Cubic TaIrAgAl from first principles

TaIrAgAl was derived from TaRuAgAl (F-43m; itself made from TaRu2Al by substitution) by replacing Ru by Ir.

Method
VASP relaxed the cell in r2SCAN, with PBE PAW potentials (Al, Ag, Ta_pv, Ir), a 500 eV cutoff, Gaussian smearing of 0.1 eV. A copy was also relaxed with PBEsol (Quantum ESPRESSO), the machine-learned potential MACE-MPA-0 and LDA (VASP).

Computing times, on virtual CPUs of a shared Intel Xeon server
Method | k-points | One run
r2SCAN (VASP) | 11×11×11 | not given
r2SCAN (GPAW) | 11×11×11 | 2.2 min on 6 CPUs
PBEsol (Quantum ESPRESSO) | 11×11×11 | not given
LDA (VASP) | 11×11×11 | not given
SCAN (VASP) | 11×11×11 | not given
MACE-MPA-0 | n/a | under 1 s on 1 CPU
One run is the wall time to compute the 4-atom cell from scratch, at fixed geometry with those k-points, plus any analysis of its bands, orbitals and charges, which differs between methods.

A machine-learned potential finds that this structure, once disturbed, distorts and gains at least 13 meV per atom. Spin-orbit coupling is left out of the properties listed below, though the crystal holds Ir.

Structure
The crystal is cubic (F-43m). Its primitive cell in POSCAR format:
TaIrAgAl
1.0
0 3.1655 3.1655
3.1655 0 3.1655
3.1655 3.1655 0
Al Ir Ag Ta
1 1 1 1
Direct
0.5 0.5 0.5
0.75 0.75 0.75
0.25 0.25 0.25
0 0 0

Stability
At 0 K, MACE-MPA-0 finds it unstable against strain.

Properties
Property | Method and value
Band gap (eV) | r2SCAN gives 0.16, PBEsol gives 0.00, LDA gives 0.00
Formation energy (eV/atom) | r2SCAN gives −0.322, PBEsol gives −0.271, MACE-MPA-0 gives −0.219, LDA gives −0.291
Volume per atom (Å³) | r2SCAN gives 15.86, PBEsol gives 15.63, MACE-MPA-0 gives 16.16, LDA gives 15.39